Triclinic Ge2SbAsF10 from first principles

Ge2SbAsF10 was derived from GeSbF5 (P1) by replacing 50% of the Sb by As in an ordered pattern.

How was it computed?
r2SCAN+rVV10: meta-GGA DFT (VASP), gave the structure
G0W0@PBEsol: many-body GW (VASP), at the r2SCAN+rVV10 geometry

Computing times, on virtual CPUs of a shared Intel Xeon server
Method | k-points | One run
r2SCAN+rVV10 (VASP) | 5×4×5 | 4.1 min on 16 CPUs
SCAN (VASP) | 5×4×5 | 8.9 min on 4 CPUs
LC-ωPBE (VASP) | 3×3×3 | 12 min on 16 CPUs
HSE06 (VASP) | 3×3×3 | 13 min on 16 CPUs
G0W0@PBEsol (VASP) | 3×2×3 | 22 min on 16 CPUs
evGW@r2SCAN (VASP) | 3×2×2 | 23 min on 16 CPUs
One run is the wall time to compute the 14-atom cell from scratch, at fixed geometry with those k-points, plus any analysis of its bands, orbitals and charges, which differs between methods.

The G0W0@PBEsol gap is rough, as its basis and k-mesh aren't fully converged. Spin-orbit coupling is left out of the properties listed below, though the crystal holds Sb.

What does the calculation predict?
Method | Band gap (eV) | Formation energy (eV/atom) | Volume per atom (Å³)
r2SCAN+rVV10 | 4.62 | −2.293 | 15.20
G0W0@PBEsol | 6.66 | n/a | n/a

In r2SCAN+rVV10 the gap is nearly direct; the valence edge is mainly F p and Ge s; the conduction edge is mainly Ge p and As p. evGW@r2SCAN tends to overestimate gaps. The self-consistent evGW@r2SCAN in the program VASP gives a band gap of 7.80 eV. LC-ωPBE typically makes a semiconductor's gap 4.5 eV too wide. The hybrid LC-ωPBE in the program VASP disagrees on the band gap, giving 10.85 eV. Local-orbital LDA in the program SIESTA has no result, as its relaxation didn't settle in 14 steps.

Where are the atoms?
The crystal is triclinic (P1). Its primitive cell in POSCAR format:
Ge2SbAsF10
1.0
5.4941 -0.3243 0.3529
-2.5974 6.7754 0.1477
-1.0306 -2.7528 5.6478
F Ge As Sb
10 2 1 1
Direct
0.9871 0.7789 0.7767
0.0623 0.7947 0.3286
0.2795 0.2862 0.5347
0.3574 0.1593 0.0957
0.3353 0.6587 0.6045
0.5531 0.8189 0.3253
0.6095 0.5071 0.9739
0.9243 0.3788 0.1517
0.8406 0.3191 0.5427
0.9897 0.1357 0.7731
0.9635 0.9949 0.0081
0.415 0.9309 0.561
0.1535 0.4219 0.7416
0.6944 0.5087 0.2777